Relaxed structures: Nb3Mo3RuIr

In Nb3Mo3RuIr, every Ir atom was replaced by Cu or Rh. Each began in the structure of Nb3Mo3RuIr, and the atoms and the lattice relaxed within its symmetry.

Nb3Mo3RuIr (Pmm2), relaxed in PBEsol:
{"group": "Pmm2", "cell": {"a": 5.021, "b": 5.025, "c": 5.01}, "sites": [["Ir", "1d", 0.5, 0.5, 0.4971], ["Mo", "1c", 0.5, 0, 0.7496], ["Mo", "2f", 0.249, 0.5, 0.9968], ["Nb", "1c", 0.5, 0, 0.2486], ["Nb", "2g", 0, 0.2498, 0.5027], ["Ru", "1a", 0, 0, 0.0055]]}

Nb3Mo3RuIr (Pmm2), relaxed in HSE06:
{"group": "Pmm2", "cell": {"a": 5.016, "b": 5.044, "c": 5.022}, "sites": [["Ir", "1d", 0.5, 0.5, 0.4949], ["Mo", "1c", 0.5, 0, 0.748], ["Mo", "2f", 0.2491, 0.5, 0.9966], ["Nb", "1c", 0.5, 0, 0.2476], ["Nb", "2g", 0, 0.2496, 0.5039], ["Ru", "1a", 0, 0, 0.0085]]}

Nb3Mo3RuIr (Pmm2), relaxed in HSEsol:
{"group": "Pmm2", "cell": {"a": 4.988, "b": 5.012, "c": 4.993}, "sites": [["Ir", "1d", 0.5, 0.5, 0.4952], ["Mo", "1c", 0.5, 0, 0.7483], ["Mo", "2f", 0.2491, 0.5, 0.9967], ["Nb", "1c", 0.5, 0, 0.2476], ["Nb", "2g", 0, 0.2495, 0.5037], ["Ru", "1a", 0, 0, 0.0081]]}

Nb3Mo3RuCu (Pmm2), relaxed in PBEsol:
{"group": "Pmm2", "cell": {"a": 4.989, "b": 4.997, "c": 4.979}, "sites": [["Cu", "1d", 0.5, 0.5, 0.4992], ["Mo", "1c", 0.5, 0, 0.7509], ["Mo", "2f", 0.2481, 0.5, 0.9957], ["Nb", "1c", 0.5, 0, 0.246], ["Nb", "2g", 0, 0.2486, 0.5038], ["Ru", "1a", 0, 0, 0.0049]]}

Nb3Mo3RuCu (Pmm2), relaxed in HSE06:
{"group": "Pmm2", "cell": {"a": 4.999, "b": 5.014, "c": 4.996}, "sites": [["Cu", "1d", 0.5, 0.5, 0.4985], ["Mo", "1c", 0.5, 0, 0.752], ["Mo", "2f", 0.2458, 0.5, 0.9946], ["Nb", "1c", 0.5, 0, 0.244], ["Nb", "2g", 0, 0.2482, 0.5045], ["Ru", "1a", 0, 0, 0.0073]]}

Nb3Mo3RuCu (Pmm2), relaxed in HSEsol:
{"group": "Pmm2", "cell": {"a": 4.967, "b": 4.978, "c": 4.964}, "sites": [["Cu", "1d", 0.5, 0.5, 0.4986], ["Mo", "1c", 0.5, 0, 0.7521], ["Mo", "2f", 0.2463, 0.5, 0.9946], ["Nb", "1c", 0.5, 0, 0.2445], ["Nb", "2g", 0, 0.2482, 0.5044], ["Ru", "1a", 0, 0, 0.0069]]}

Nb3Mo3RuRh (Pmm2), relaxed in PBEsol:
{"group": "Pmm2", "cell": {"a": 5.009, "b": 5.024, "c": 5.011}, "sites": [["Mo", "1c", 0.5, 0, 0.7511], ["Mo", "2f", 0.2491, 0.5, 0.9957], ["Nb", "1c", 0.5, 0, 0.2494], ["Nb", "2g", 0, 0.2494, 0.5027], ["Rh", "1d", 0.5, 0.5, 0.4969], ["Ru", "1a", 0, 0, 0.0059]]}

Nb3Mo3RuRh (Pmm2), relaxed in HSE06:
{"group": "Pmm2", "cell": {"a": 5.002, "b": 5.039, "c": 5.028}, "sites": [["Mo", "1c", 0.5, 0, 0.7493], ["Mo", "2f", 0.249, 0.5, 0.9947], ["Nb", "1c", 0.5, 0, 0.2484], ["Nb", "2g", 0, 0.2491, 0.5045], ["Rh", "1d", 0.5, 0.5, 0.4935], ["Ru", "1a", 0, 0, 0.0104]]}

Nb3Mo3RuRh (Pmm2), relaxed in HSEsol:
{"group": "Pmm2", "cell": {"a": 4.972, "b": 5.006, "c": 4.998}, "sites": [["Mo", "1c", 0.5, 0, 0.7497], ["Mo", "2f", 0.2492, 0.5, 0.9947], ["Nb", "1c", 0.5, 0, 0.2485], ["Nb", "2g", 0, 0.2491, 0.5043], ["Rh", "1d", 0.5, 0.5, 0.4938], ["Ru", "1a", 0, 0, 0.01]]}
